Crystal record: SnSi2GeS8 (P2)

This crystal was derived from SnGe3O8 (P2; itself made from GeO2 by substitution) by replacing 66.7% of the Ge by Si in an ordered pattern, then replacing O by S.

Method
We optimised the atoms and lattice with plane-wave PBEsol in VASP, keeping the symmetry. For comparison we relaxed it with the machine-learned potential MACE-MPA-0.

Computing times, on virtual CPUs of a shared server
Method | k-points | One run
PBEsol (VASP) | 5×4×4 | 3.7 min on 2 CPUs
MACE-MPA-0 | n/a | under 1 s on 1 CPU
One run is the wall time to compute the 12-atom cell from scratch, at fixed geometry with those k-points, plus any analysis of its bands, orbitals and charges, which differs between methods.

An atom moved by 1.5 Å as the cell relaxed, so its bonds may not be those that it was built with. The cell's proportions changed by 33% as it relaxed. The relaxed crystal lies within 0.1 Å of the higher symmetry P222. In a test of crystals so near a higher symmetry, about one in twenty had stopped over 1 meV per atom short of its minimum. The formation energy's elemental references include the S8 molecule.

Properties
Property | Method and value
Band gap (eV) | PBEsol gives 1.94
Formation energy (eV/atom) | PBEsol gives −0.469, MACE-MPA-0 gives −0.491
Volume per atom (Å³) | PBEsol gives 27.44, MACE-MPA-0 gives 37.04
Bulk modulus (GPa) | MACE-MPA-0 gives 7

In PBEsol the gap is direct; the valence edge is mainly S p; the conduction edge is mainly S p and Sn s.

Stability
At 0 K, MACE-MPA-0 finds no imaginary vibration in a supercell of 48 atoms.

Structure
The crystal is monoclinic (P2). Its primitive cell in POSCAR format:
SnSi2GeS8
1.0
6.4879 0 0.0015
0 8.6353 0
-0.0331 0 5.877
S Si Ge Sn
8 2 1 1
Direct
0.816 0.1298 0.7595
0.3067 0.3626 0.7814
0.6933 0.3626 0.2186
0.184 0.1298 0.2405
0.8162 0.871 0.2384
0.3069 0.6366 0.2166
0.6931 0.6366 0.7834
0.1838 0.871 0.7616
0 0.0004 0
0.5 0.4997 0
0 0.0005 0.5
0.5 0.4993 0.5